Relaxed structures from a DFT study of Nb on Ga's site in GaN (P63mc)

They can include metastable forms and reference structures, such as a clean host or a free molecule. Learned potentials proposed many of the starting structures, and made any amorphous part.

A periodic cell (Ga35N36Nb, charge +2), relaxed in r2SCAN:
72
Lattice="9.5516 0 0 4.7758 8.2719 0 0 0 10.3689" pbc="T T T"
Ga 3.247 1.867 0.018
Ga 6.317 1.864 0.018
Ga 4.785 4.599 0.004
Ga 7.921 4.638 0.017
Ga 11.201 4.633 0.018
Ga 6.388 7.294 0.016
Ga 12.733 7.293 0.018
Ga 9.56 7.356 0.009
N 9.552 1.836 1.921
N 4.78 4.594 1.949
N 3.187 1.839 1.954
N 6.371 1.839 1.954
N 7.962 4.594 1.951
N 11.149 4.593 1.953
N 12.74 7.349 1.953
N 6.371 7.351 1.951
N 9.555 7.352 1.951
Ga 1.644 0.89 2.625
Ga 4.779 0.91 2.605
Ga 7.912 0.888 2.628
Ga 3.195 3.679 2.605
Ga 6.365 3.68 2.605
Ga 9.555 3.732 2.626
Ga 4.78 6.424 2.605
Ga 7.97 6.437 2.605
Ga 11.14 6.436 2.605
N 4.782 0.921 4.546
N 3.193 3.68 4.547
N 6.373 3.68 4.548
N 4.783 6.435 4.547
N 7.967 6.436 4.547
N 11.149 6.436 4.547
N 1.595 0.923 4.554
N 7.969 0.922 4.556
N 9.558 3.675 4.555
Ga 3.199 1.848 5.18
Ga 6.365 1.847 5.181
Ga 9.558 1.841 5.183
Ga 4.783 4.598 5.187
Ga 7.956 4.602 5.181
Ga 11.161 4.602 5.18
Ga 6.373 7.345 5.181
Ga 12.743 7.343 5.18
Ga 9.558 7.356 5.184
N 3.191 1.841 7.137
N 6.364 1.841 7.138
N 4.78 4.594 7.139
N 7.959 4.597 7.14
N 11.152 4.596 7.137
N 6.372 7.346 7.139
N 12.739 7.343 7.137
N 9.555 7.352 7.136
N 9.553 1.835 7.166
Ga 1.619 0.906 7.705
Ga 7.936 0.902 7.703
Ga 9.556 3.7 7.705
Ga 4.778 0.913 7.761
Ga 3.193 3.679 7.766
Ga 6.367 3.679 7.766
Ga 4.78 6.427 7.766
Ga 7.969 6.436 7.761
Ga 11.142 6.434 7.761
N 1.622 0.922 9.726
N 4.782 0.915 9.72
N 7.938 0.907 9.726
N 3.194 3.68 9.725
N 6.38 3.679 9.725
N 9.569 3.695 9.726
N 4.785 6.441 9.725
N 7.977 6.44 9.718
N 11.144 6.437 9.72
Nb 9.552 1.835 10.332

A periodic cell (Ga35N36Nb, atomic moments summing to 1.6 μB), relaxed in r2SCAN:
72
Lattice="9.5516 0 0 4.7758 8.2719 0 0 0 10.3689" pbc="T T T"
Ga 3.227 1.843 0.017
Ga 6.335 1.838 0.018
Ga 4.788 4.6 0.002
Ga 7.95 4.636 0.018
Ga 11.17 4.628 0.013
Ga 6.395 7.326 0.019
Ga 12.722 7.324 0.015
N 9.555 7.351 1.949
N 3.191 1.836 1.966
N 6.364 1.836 1.966
N 9.55 1.829 1.991
N 4.779 4.593 1.952
N 7.963 4.596 1.966
N 11.149 4.595 1.962
N 6.374 7.347 1.967
N 12.734 7.343 1.964
Ga 1.592 0.919 2.605
Ga 4.778 0.912 2.6
Ga 7.961 0.915 2.605
Ga 3.19 3.675 2.595
Ga 6.368 3.675 2.596
Ga 9.556 3.666 2.6
Ga 4.778 6.43 2.595
Ga 7.97 6.435 2.598
Ga 11.141 6.432 2.598
N 4.783 0.917 4.547
N 3.198 3.682 4.542
N 6.371 3.682 4.544
N 4.784 6.432 4.544
N 7.969 6.439 4.546
N 11.146 6.439 4.544
N 1.597 0.922 4.568
N 7.966 0.921 4.566
N 9.558 3.676 4.563
Ga 3.197 1.846 5.176
Ga 6.369 1.844 5.178
Ga 9.556 1.84 5.209
Ga 4.783 4.599 5.193
Ga 7.959 4.601 5.177
Ga 11.159 4.601 5.172
Ga 6.373 7.348 5.181
Ga 12.742 7.348 5.177
Ga 9.559 7.355 5.19
N 3.2 1.846 7.122
N 6.358 1.847 7.124
N 4.781 4.595 7.146
N 7.951 4.603 7.123
N 11.164 4.602 7.117
N 6.372 7.339 7.128
N 12.741 7.334 7.122
N 9.556 7.351 7.141
N 9.553 1.837 7.2
Ga 7.92 0.891 7.747
Ga 9.559 3.725 7.742
Ga 1.636 0.898 7.752
Ga 4.779 0.921 7.775
Ga 3.188 3.675 7.779
Ga 6.373 3.675 7.78
Ga 4.78 6.434 7.781
Ga 7.963 6.433 7.776
Ga 11.149 6.43 7.774
N 1.741 0.846 9.688
N 7.822 0.839 9.688
N 4.781 0.918 9.725
N 3.196 3.683 9.735
N 6.383 3.678 9.737
N 9.561 3.844 9.679
N 4.785 6.441 9.737
N 7.97 6.441 9.723
N 11.148 6.436 9.724
Nb 9.555 1.843 10.196
Ga 9.56 7.356 10.366

A periodic cell (Ga35N36Nb, charge +1, atomic moments summing to 0.8 μB), relaxed in r2SCAN:
72
Lattice="9.5516 0 0 4.7758 8.2719 0 0 0 10.3689" pbc="T T T"
Ga 3.243 1.863 0.023
Ga 6.318 1.859 0.023
Ga 4.8 4.608 0.006
Ga 7.96 4.628 0.014
Ga 11.191 4.625 0.021
Ga 6.402 7.326 0.014
Ga 12.73 7.296 0.021
Ga 9.566 7.357 0.007
N 3.189 1.838 1.966
N 6.367 1.838 1.965
N 9.548 1.825 1.967
N 4.785 4.595 1.953
N 7.969 4.593 1.956
N 11.15 4.589 1.964
N 6.378 7.35 1.956
N 12.74 7.343 1.963
N 9.56 7.352 1.954
Ga 1.613 0.903 2.618
Ga 4.778 0.912 2.608
Ga 7.936 0.899 2.626
Ga 3.197 3.678 2.604
Ga 6.372 3.679 2.603
Ga 9.554 3.687 2.616
Ga 4.785 6.428 2.602
Ga 7.975 6.434 2.6
Ga 11.143 6.429 2.606
N 3.201 3.683 4.548
N 6.379 3.682 4.549
N 4.788 6.437 4.548
N 7.973 6.438 4.547
N 1.602 0.925 4.566
N 4.787 0.919 4.552
N 7.973 0.923 4.566
N 9.564 3.676 4.565
N 11.153 6.439 4.55
Ga 3.203 1.849 5.181
Ga 6.371 1.847 5.184
Ga 9.563 1.841 5.203
Ga 4.789 4.601 5.191
Ga 7.964 4.603 5.182
Ga 11.165 4.602 5.18
Ga 6.38 7.349 5.183
Ga 12.747 7.347 5.184
Ga 9.563 7.356 5.189
N 3.205 1.847 7.132
N 6.369 1.845 7.137
N 4.79 4.598 7.144
N 7.963 4.602 7.134
N 11.167 4.6 7.13
N 6.38 7.345 7.136
N 12.746 7.344 7.137
N 9.563 7.353 7.141
N 9.559 1.835 7.19
Ga 1.638 0.904 7.73
Ga 7.935 0.901 7.73
Ga 9.566 3.715 7.728
Ga 4.784 0.918 7.771
Ga 3.2 3.681 7.777
Ga 6.378 3.68 7.775
Ga 4.789 6.433 7.775
Ga 7.974 6.436 7.77
Ga 11.152 6.433 7.771
N 1.689 0.914 9.702
N 4.784 0.918 9.726
N 7.867 0.867 9.726
N 3.21 3.69 9.734
N 6.393 3.683 9.732
N 9.595 3.748 9.695
N 7.981 6.44 9.723
N 11.149 6.433 9.726
N 4.796 6.451 9.732
Nb 9.526 1.808 10.275

A periodic cell (Ga69N70Nb, charge +2), relaxed in r2SCAN:
140
Lattice="9.5516 5.5146 -5.1844 3.1839 11.0292 5.1844 11.1435 -2.7573 5.1844" pbc="T T T"
N 9.55 7.353 -3.274
N 7.958 4.594 -3.236
N 11.144 4.596 -3.235
Ga 6.357 3.666 -2.586
Ga 9.551 3.668 -2.585
Ga 7.908 6.404 -2.567
Ga 11.196 6.407 -2.567
N 1.607 0.913 -0.642
N 6.368 3.675 -0.639
N 9.551 3.676 -0.641
N 12.735 3.676 -0.641
N 15.909 3.67 -0.643
N 7.962 6.434 -0.644
N 11.141 6.434 -0.644
N 14.326 6.433 -0.637
N 9.552 9.187 -0.643
N 12.738 9.191 -0.636
N 11.144 11.946 -0.637
Ga 6.379 1.839 0.002
Ga 9.547 1.838 -0.011
Ga 12.74 1.84 -0.011
Ga 3.254 1.86 0.014
Ga 4.79 4.603 0.007
Ga 7.96 4.591 0.002
Ga 11.142 4.59 0
Ga 14.316 4.598 0.003
Ga 17.441 4.617 0.012
Ga 6.364 7.355 0.002
Ga 9.551 7.352 0.004
Ga 12.737 7.357 0.007
Ga 15.907 7.362 0.005
Ga 7.955 10.111 0
Ga 11.149 10.108 0.007
Ga 14.332 10.112 0.007
Ga 12.738 12.851 0.005
N 7.957 4.598 1.949
N 11.142 4.598 1.948
N 17.508 4.595 1.949
N 6.368 7.35 1.949
N 9.551 7.352 1.947
N 7.961 10.108 1.949
N 4.774 -0.917 1.952
N 3.187 1.841 1.951
N 6.369 1.839 1.953
N 9.546 1.845 1.952
N 12.742 1.845 1.952
N 15.919 1.838 1.954
N 1.595 4.597 1.951
N 4.776 4.596 1.955
N 14.328 4.597 1.953
N 12.735 7.353 1.954
N 15.921 7.352 1.955
N 19.103 7.352 1.95
N 11.143 10.109 1.954
N 14.329 10.111 1.96
N 17.512 10.11 1.954
N 9.553 12.867 1.953
N 12.736 12.87 1.955
N 15.92 12.868 1.954
Ga 11.144 0.95 2.519
Ga 4.789 0.915 2.6
Ga 7.955 0.923 2.584
Ga 14.331 0.921 2.586
Ga 3.194 3.683 2.606
Ga 6.369 3.679 2.595
Ga 9.549 3.69 2.585
Ga 12.734 3.689 2.586
Ga 15.905 3.672 2.598
Ga 4.779 6.434 2.595
Ga 7.961 6.435 2.589
Ga 11.142 6.436 2.591
Ga 14.326 6.436 2.591
Ga 17.504 6.438 2.6
Ga 20.698 6.493 2.618
Ga 6.378 9.182 2.585
Ga 9.553 9.188 2.59
Ga 12.736 9.191 2.593
Ga 15.919 9.193 2.594
Ga 19.102 9.204 2.595
Ga 7.97 11.941 2.587
Ga 11.145 11.946 2.591
Ga 14.329 11.948 2.594
Ga 17.512 11.949 2.589
Ga 15.93 14.698 2.595
N 9.536 -1.848 4.541
N 7.961 0.919 4.543
N 11.146 0.934 4.541
N 14.329 0.919 4.543
N 6.37 3.676 4.546
N 9.553 3.686 4.54
N 12.736 3.685 4.541
N 15.92 3.676 4.545
N 4.778 6.434 4.546
N 7.965 6.435 4.541
N 11.144 6.433 4.543
N 14.329 6.433 4.544
N 17.512 6.432 4.543
N 3.185 9.191 4.543
N 6.378 9.186 4.54
N 9.553 9.189 4.543
N 19.104 9.189 4.544
N 7.969 11.943 4.541
N 11.144 11.948 4.544
N 17.513 11.948 4.544
N 20.686 11.942 4.542
N 12.735 9.19 4.553
N 15.919 9.191 4.554
N 14.328 11.946 4.554
Nb 11.142 -0.921 5.144
Ga 9.497 1.89 5.198
Ga 12.79 1.887 5.198
Ga 7.953 4.606 5.185
Ga 11.144 4.606 5.186
Ga 14.334 4.603 5.187
Ga 6.374 7.341 5.185
Ga 12.735 7.346 5.173
Ga 15.918 7.348 5.174
Ga 9.554 7.353 5.182
Ga 4.794 10.036 5.199
Ga 7.97 10.104 5.186
Ga 11.138 10.111 5.172
Ga 14.325 10.108 5.172
Ga 17.515 10.112 5.174
Ga 20.693 10.098 5.188
Ga 22.271 12.795 5.196
Ga 19.096 12.863 5.188
N 11.145 4.593 7.137
N 14.329 4.596 7.138
N 12.733 7.344 7.137
N 15.922 7.345 7.137
N 9.551 7.353 7.135
N 11.134 10.113 7.137
N 17.521 10.112 7.138
N 14.328 10.111 7.166
Ga 12.71 9.176 7.701
Ga 15.946 9.176 7.703
Ga 12.739 3.69 7.785
Ga 11.133 6.429 7.772
Ga 14.328 6.428 7.769
Ga 9.542 9.185 7.772

A periodic cell (Ga69N70Nb, atomic moments summing to 1.6 μB), relaxed in r2SCAN:
140
Lattice="9.5516 5.5146 -5.1844 3.1839 11.0292 5.1844 11.1435 -2.7573 5.1844" pbc="T T T"
N 7.955 4.589 -3.226
N 11.145 4.591 -3.228
N 9.551 7.351 -3.197
Ga 6.364 3.674 -2.585
Ga 9.55 3.678 -2.591
Ga 7.96 6.434 -2.591
Ga 11.142 6.435 -2.59
N 1.736 0.838 -0.676
N 18.958 3.593 -0.678
N 6.367 3.674 -0.633
N 9.548 3.679 -0.64
N 12.725 3.677 -0.639
N 15.881 3.67 -0.639
N 7.957 6.432 -0.635
N 11.149 6.431 -0.632
N 14.328 6.435 -0.63
N 9.553 9.195 -0.632
N 12.735 9.19 -0.632
N 11.145 11.947 -0.63
Ga 3.237 1.834 0.012
Ga 6.387 1.839 0.009
Ga 9.55 1.843 -0.006
Ga 12.742 1.842 -0.007
Ga 4.778 4.596 0.007
Ga 7.956 4.598 -0.001
Ga 11.138 4.596 0.001
Ga 14.309 4.597 0.006
Ga 17.457 4.588 0.011
Ga 6.368 7.349 0
Ga 9.553 7.353 -0.007
Ga 12.734 7.354 0.007
Ga 15.919 7.357 0.006
Ga 7.958 10.105 0.001
Ga 11.144 10.107 0.007
Ga 14.325 10.109 0.006
Ga 12.738 12.865 0.006
N 9.536 1.852 1.942
N 12.752 1.851 1.941
N 9.552 7.353 1.95
N 4.77 -0.917 1.953
N 3.191 1.839 1.961
N 6.368 1.84 1.962
N 15.919 1.838 1.958
N 1.596 4.601 1.96
N 4.775 4.595 1.959
N 7.954 4.599 1.952
N 11.143 4.596 1.955
N 14.328 4.601 1.956
N 17.503 4.595 1.959
N 6.367 7.347 1.952
N 12.737 7.357 1.961
N 15.92 7.358 1.959
N 19.1 7.355 1.956
N 7.96 10.109 1.955
N 11.147 10.11 1.961
N 14.327 10.11 1.96
N 17.508 10.111 1.96
N 9.556 12.866 1.955
N 12.74 12.866 1.959
N 15.918 12.864 1.96
Ga 4.778 0.918 2.603
Ga 7.96 0.92 2.597
Ga 14.328 0.919 2.595
Ga 11.144 0.975 2.569
Ga 3.183 3.676 2.6
Ga 6.367 3.679 2.597
Ga 9.545 3.688 2.591
Ga 12.738 3.686 2.596
Ga 15.915 3.675 2.6
Ga 4.777 6.433 2.597
Ga 7.961 6.435 2.591
Ga 11.142 6.436 2.591
Ga 14.329 6.437 2.593
Ga 17.511 6.433 2.594
Ga 20.696 6.431 2.594
Ga 6.374 9.181 2.592
Ga 9.553 9.189 2.591
Ga 12.739 9.194 2.605
Ga 15.915 9.194 2.605
Ga 19.102 9.19 2.595
Ga 7.969 11.946 2.596
Ga 11.146 11.949 2.593
Ga 14.328 11.944 2.605
Ga 17.513 11.949 2.593
Ga 15.919 14.705 2.595
N 11.145 1.085 4.504
N 9.538 3.709 4.543
N 12.751 3.71 4.546
N 7.963 6.435 4.546
N 11.144 6.438 4.543
N 14.334 6.44 4.543
N 17.512 6.429 4.545
N 6.39 9.162 4.544
N 9.556 9.188 4.543
N 19.099 9.181 4.545
N 7.998 11.944 4.547
N 11.153 11.949 4.543
N 17.51 11.946 4.542
N 20.671 11.917 4.545
N 7.962 0.916 4.552
N 14.327 0.918 4.551
N 6.366 3.678 4.551
N 15.917 3.675 4.552
N 4.777 6.431 4.551
N 3.184 9.193 4.552
N 12.743 9.195 4.564
N 15.915 9.195 4.564
N 14.33 11.942 4.563
Nb 11.142 -0.917 5.017
Ga 9.53 1.886 5.192
Ga 12.758 1.886 5.195
Ga 7.951 4.607 5.19
Ga 11.144 4.603 5.184
Ga 14.337 4.611 5.194
Ga 6.373 7.34 5.191
Ga 12.737 7.347 5.178
Ga 15.923 7.349 5.179
Ga 9.555 7.354 5.185
Ga 4.807 10.068 5.193
Ga 7.967 10.107 5.185
Ga 11.14 10.114 5.178
Ga 14.329 10.111 5.225
Ga 17.517 10.113 5.178
Ga 20.687 10.093 5.19
Ga 22.254 12.824 5.195
Ga 19.096 12.863 5.188
N 11.142 4.589 7.137
N 14.329 4.596 7.146
N 12.732 7.332 7.126
N 15.923 7.334 7.127
N 9.552 7.353 7.138
N 11.124 10.117 7.126
N 17.53 10.117 7.127
N 14.326 10.11 7.216
Ga 12.735 3.678 7.787
Ga 11.137 6.423 7.779
Ga 14.328 6.434 7.781
Ga 9.54 9.191 7.779
Ga 12.686 9.162 7.755
Ga 15.966 9.165 7.757

A periodic cell (Ga69N70Nb, charge +1, atomic moments summing to 0.8 μB), relaxed in r2SCAN:
140
Lattice="9.5516 5.5146 -5.1844 3.1839 11.0292 5.1844 11.1435 -2.7573 5.1844" pbc="T T T"
N 7.953 4.587 -3.227
N 11.144 4.595 -3.239
N 9.542 7.343 -3.237
Ga 6.359 3.667 -2.582
Ga 9.552 3.673 -2.589
Ga 7.931 6.416 -2.574
Ga 11.156 6.42 -2.58
N 1.676 0.91 -0.667
N 19.004 3.624 -0.636
N 6.37 3.675 -0.633
N 9.551 3.678 -0.641
N 12.728 3.677 -0.642
N 15.888 3.667 -0.638
N 7.961 6.433 -0.638
N 11.146 6.433 -0.638
N 14.33 6.435 -0.63
N 9.554 9.19 -0.638
N 12.739 9.192 -0.63
N 11.147 11.947 -0.631
Ga 6.384 1.839 0.008
Ga 9.549 1.841 -0.009
Ga 12.741 1.842 -0.01
Ga 3.25 1.853 0.019
Ga 4.787 4.602 0.011
Ga 7.96 4.594 0.002
Ga 11.14 4.594 0.001
Ga 14.308 4.598 0.007
Ga 17.432 4.606 0.017
Ga 6.367 7.354 0.002
Ga 9.554 7.353 0.001
Ga 12.736 7.356 0.008
Ga 15.916 7.361 0.007
Ga 7.96 10.107 0
Ga 11.146 10.108 0.008
Ga 14.331 10.112 0.008
Ga 12.741 12.861 0.007
N 9.542 1.848 1.947
N 12.751 1.85 1.944
N 19.104 7.35 1.946
N 4.773 -0.915 1.954
N 3.185 1.84 1.963
N 6.368 1.839 1.96
N 15.92 1.839 1.958
N 1.593 4.593 1.96
N 4.776 4.596 1.961
N 7.957 4.598 1.952
N 11.144 4.597 1.952
N 14.327 4.599 1.956
N 17.501 4.595 1.959
N 6.369 7.349 1.952
N 9.552 7.353 1.95
N 12.736 7.355 1.96
N 15.921 7.355 1.959
N 7.962 10.109 1.952
N 11.146 10.109 1.959
N 14.329 10.111 1.962
N 17.513 10.109 1.957
N 9.555 12.865 1.956
N 12.739 12.868 1.959
N 15.92 12.867 1.957
Ga 11.149 0.964 2.542
Ga 4.78 0.918 2.605
Ga 7.958 0.922 2.592
Ga 14.331 0.921 2.593
Ga 3.189 3.679 2.607
Ga 6.369 3.679 2.598
Ga 9.549 3.689 2.587
Ga 12.737 3.687 2.593
Ga 15.907 3.673 2.603
Ga 4.779 6.434 2.598
Ga 7.962 6.435 2.592
Ga 11.143 6.436 2.593
Ga 14.327 6.436 2.595
Ga 17.509 6.436 2.597
Ga 20.692 6.447 2.602
Ga 6.378 9.182 2.588
Ga 9.554 9.189 2.593
Ga 12.738 9.192 2.6
Ga 15.919 9.193 2.6
Ga 19.105 9.192 2.592
Ga 7.971 11.943 2.593
Ga 11.146 11.946 2.595
Ga 14.33 11.946 2.6
Ga 17.513 11.948 2.591
Ga 15.923 14.704 2.593
N 7.966 0.917 4.548
N 14.337 0.923 4.549
N 11.174 0.989 4.511
N 6.371 3.678 4.55
N 9.553 3.688 4.541
N 12.746 3.695 4.545
N 7.965 6.434 4.546
N 11.146 6.434 4.546
N 14.331 6.436 4.547
N 17.514 6.431 4.544
N 3.186 9.198 4.548
N 6.381 9.183 4.542
N 9.555 9.189 4.546
N 19.103 9.182 4.542
N 7.985 11.945 4.546
N 11.15 11.947 4.546
N 17.511 11.945 4.543
N 20.674 11.926 4.546
N 15.921 3.677 4.552
N 4.779 6.435 4.55
N 12.739 9.191 4.561
N 15.918 9.193 4.56
N 14.33 11.943 4.56
Nb 11.113 -0.945 5.083
Ga 9.534 1.873 5.186
Ga 12.777 1.882 5.2
Ga 7.957 4.602 5.188
Ga 11.148 4.601 5.187
Ga 14.336 4.606 5.193
Ga 6.374 7.345 5.188
Ga 12.736 7.347 5.18
Ga 15.922 7.348 5.177
Ga 9.555 7.353 5.186
Ga 4.8 10.073 5.187
Ga 7.97 10.109 5.187
Ga 11.14 10.112 5.18
Ga 14.327 10.108 5.198
Ga 17.518 10.111 5.175
Ga 20.689 10.093 5.191
Ga 22.257 12.797 5.2
Ga 19.092 12.861 5.191
N 11.146 4.59 7.138
N 14.328 4.595 7.145
N 12.731 7.34 7.14
N 15.924 7.34 7.133
N 9.552 7.353 7.138
N 11.131 10.113 7.139
N 17.529 10.116 7.13
N 14.326 10.109 7.193
Ga 12.7 9.17 7.735
Ga 15.96 9.173 7.729
Ga 12.737 3.679 7.788
Ga 11.133 6.423 7.778
Ga 14.329 6.43 7.776
Ga 9.538 9.187 7.779

A periodic cell (Ga35N36Nb, charge +2), relaxed in HSE06:
72
Lattice="9.5516 0 0 4.7758 8.2719 0 0 0 10.3689" pbc="T T T"
Ga 3.243 1.866 0.018
Ga 6.319 1.863 0.018
Ga 4.785 4.6 0.003
Ga 7.922 4.635 0.017
Ga 11.199 4.63 0.018
Ga 6.386 7.297 0.017
Ga 12.733 7.294 0.018
Ga 9.559 7.356 0.011
N 9.552 1.836 1.906
N 4.779 4.594 1.95
N 3.187 1.839 1.954
N 6.37 1.839 1.954
N 7.962 4.594 1.952
N 11.148 4.593 1.954
N 12.74 7.349 1.954
N 6.371 7.35 1.952
N 9.555 7.351 1.954
Ga 1.644 0.89 2.621
Ga 4.778 0.911 2.605
Ga 7.912 0.888 2.623
Ga 3.195 3.68 2.605
Ga 6.364 3.68 2.605
Ga 9.555 3.731 2.621
Ga 4.78 6.424 2.604
Ga 7.97 6.436 2.605
Ga 11.14 6.435 2.605
N 4.783 0.921 4.547
N 3.193 3.68 4.547
N 6.375 3.681 4.548
N 4.785 6.436 4.547
N 7.969 6.437 4.548
N 11.151 6.436 4.547
N 1.597 0.923 4.551
N 7.969 0.922 4.552
N 9.559 3.676 4.551
Ga 3.2 1.848 5.179
Ga 6.366 1.848 5.179
Ga 9.558 1.84 5.178
Ga 4.784 4.598 5.186
Ga 7.958 4.603 5.181
Ga 11.161 4.602 5.179
Ga 6.375 7.345 5.18
Ga 12.744 7.343 5.179
Ga 9.56 7.356 5.185
N 3.191 1.84 7.137
N 6.365 1.84 7.138
N 4.78 4.595 7.14
N 7.96 4.596 7.14
N 11.151 4.595 7.138
N 6.372 7.348 7.14
N 12.738 7.344 7.138
N 9.555 7.352 7.138
N 9.553 1.835 7.162
Ga 1.617 0.907 7.703
Ga 7.938 0.904 7.701
Ga 9.557 3.698 7.703
Ga 4.778 0.913 7.763
Ga 3.193 3.679 7.767
Ga 6.367 3.679 7.767
Ga 4.78 6.428 7.767
Ga 7.969 6.436 7.763
Ga 11.142 6.434 7.763
N 1.606 0.931 9.731
N 4.781 0.916 9.724
N 7.952 0.915 9.731
N 3.193 3.68 9.727
N 6.38 3.678 9.728
N 9.569 3.677 9.731
N 4.785 6.442 9.728
N 7.974 6.439 9.723
N 11.144 6.436 9.724
Nb 9.551 1.834 10.335

A periodic cell (Ga35N36Nb, charge +1, net moment 1 μB), relaxed in HSE06:
72
Lattice="9.5516 0 0 4.7758 8.2719 0 0 0 10.3689" pbc="T T T"
Ga 3.238 1.86 0.022
Ga 6.322 1.858 0.024
Ga 4.799 4.607 0.005
Ga 7.962 4.626 0.011
Ga 11.187 4.623 0.02
Ga 6.401 7.33 0.011
Ga 12.73 7.299 0.022
Ga 9.565 7.357 0.008
N 3.186 1.837 1.966
N 6.368 1.837 1.967
N 9.546 1.827 1.958
N 4.785 4.595 1.954
N 7.97 4.593 1.954
N 11.148 4.587 1.965
N 12.739 7.344 1.965
N 6.377 7.352 1.954
N 9.56 7.352 1.956
Ga 1.607 0.905 2.614
Ga 4.777 0.913 2.606
Ga 7.939 0.9 2.624
Ga 3.196 3.678 2.602
Ga 6.373 3.679 2.601
Ga 9.553 3.684 2.613
Ga 4.785 6.428 2.601
Ga 7.973 6.434 2.599
Ga 11.143 6.428 2.605
N 3.202 3.683 4.548
N 6.381 3.682 4.549
N 4.791 6.437 4.548
N 7.975 6.438 4.546
N 1.603 0.925 4.563
N 4.789 0.921 4.552
N 7.973 0.922 4.566
N 9.566 3.676 4.563
N 11.155 6.438 4.551
Ga 3.204 1.849 5.18
Ga 6.373 1.848 5.184
Ga 9.563 1.841 5.198
Ga 4.791 4.601 5.189
Ga 7.968 4.603 5.181
Ga 11.166 4.601 5.18
Ga 6.382 7.349 5.181
Ga 12.749 7.346 5.184
Ga 9.565 7.356 5.189
N 3.204 1.847 7.132
N 6.37 1.843 7.139
N 4.789 4.598 7.145
N 7.963 4.601 7.135
N 11.166 4.6 7.131
N 6.379 7.345 7.135
N 12.745 7.344 7.139
N 9.562 7.354 7.143
N 9.558 1.835 7.19
Ga 1.636 0.905 7.728
Ga 7.937 0.901 7.732
Ga 9.566 3.713 7.729
Ga 4.784 0.919 7.773
Ga 3.199 3.681 7.778
Ga 6.378 3.68 7.776
Ga 4.788 6.434 7.775
Ga 7.973 6.435 7.77
Ga 11.151 6.432 7.773
N 1.674 0.923 9.702
N 4.784 0.92 9.73
N 7.884 0.876 9.735
N 3.208 3.688 9.737
N 6.393 3.682 9.735
N 9.595 3.733 9.698
N 7.979 6.439 9.725
N 11.15 6.433 9.73
N 4.795 6.452 9.734
Nb 9.529 1.811 10.28

A periodic cell (Ga35N36Nb, net moment 2 μB), relaxed in HSE06:
72
Lattice="9.5516 0 0 4.7758 8.2719 0 0 0 10.3689" pbc="T T T"
Ga 3.217 1.835 0.013
Ga 6.345 1.835 0.014
Ga 7.959 4.626 0.009
Ga 11.161 4.624 0.014
Ga 6.398 7.335 0.009
Ga 12.721 7.33 0.015
N 4.78 4.594 1.948
N 9.555 7.351 1.949
N 3.187 1.836 1.964
N 6.37 1.835 1.965
N 9.553 1.835 1.994
N 7.964 4.595 1.959
N 11.145 4.593 1.965
N 6.373 7.351 1.958
N 12.738 7.351 1.966
Ga 1.586 0.922 2.603
Ga 4.779 0.914 2.596
Ga 7.971 0.923 2.607
Ga 3.19 3.676 2.592
Ga 6.37 3.677 2.592
Ga 9.554 3.664 2.605
Ga 4.781 6.431 2.592
Ga 7.966 6.434 2.595
Ga 11.144 6.434 2.596
N 4.783 0.917 4.544
N 3.196 3.682 4.542
N 6.373 3.682 4.541
N 4.785 6.433 4.542
N 7.972 6.439 4.543
N 11.148 6.438 4.544
N 1.6 0.922 4.567
N 7.968 0.921 4.571
N 9.56 3.678 4.569
Ga 3.198 1.845 5.178
Ga 6.369 1.846 5.178
Ga 9.561 1.84 5.209
Ga 4.785 4.599 5.189
Ga 7.961 4.602 5.176
Ga 11.159 4.601 5.179
Ga 6.376 7.349 5.177
Ga 12.744 7.347 5.179
Ga 9.56 7.355 5.191
N 3.201 1.847 7.124
N 6.356 1.845 7.124
N 4.781 4.595 7.143
N 7.948 4.602 7.123
N 11.161 4.6 7.125
N 6.371 7.334 7.123
N 12.739 7.335 7.125
N 9.556 7.351 7.144
N 9.554 1.836 7.209
Ga 1.639 0.892 7.748
Ga 9.554 3.726 7.749
Ga 4.778 0.921 7.78
Ga 7.918 0.893 7.75
Ga 3.189 3.676 7.778
Ga 6.372 3.675 7.779
Ga 4.779 6.434 7.779
Ga 7.961 6.431 7.779
Ga 11.148 6.43 7.78
N 7.841 0.848 9.689
N 1.719 0.857 9.685
N 4.782 0.923 9.731
N 3.188 3.677 9.736
N 6.381 3.676 9.737
N 9.564 3.818 9.685
N 4.784 6.445 9.737
N 7.968 6.435 9.727
N 11.15 6.434 9.731
Nb 9.546 1.837 10.205
Ga 4.783 4.6 10.365
Ga 9.558 7.355 10.362
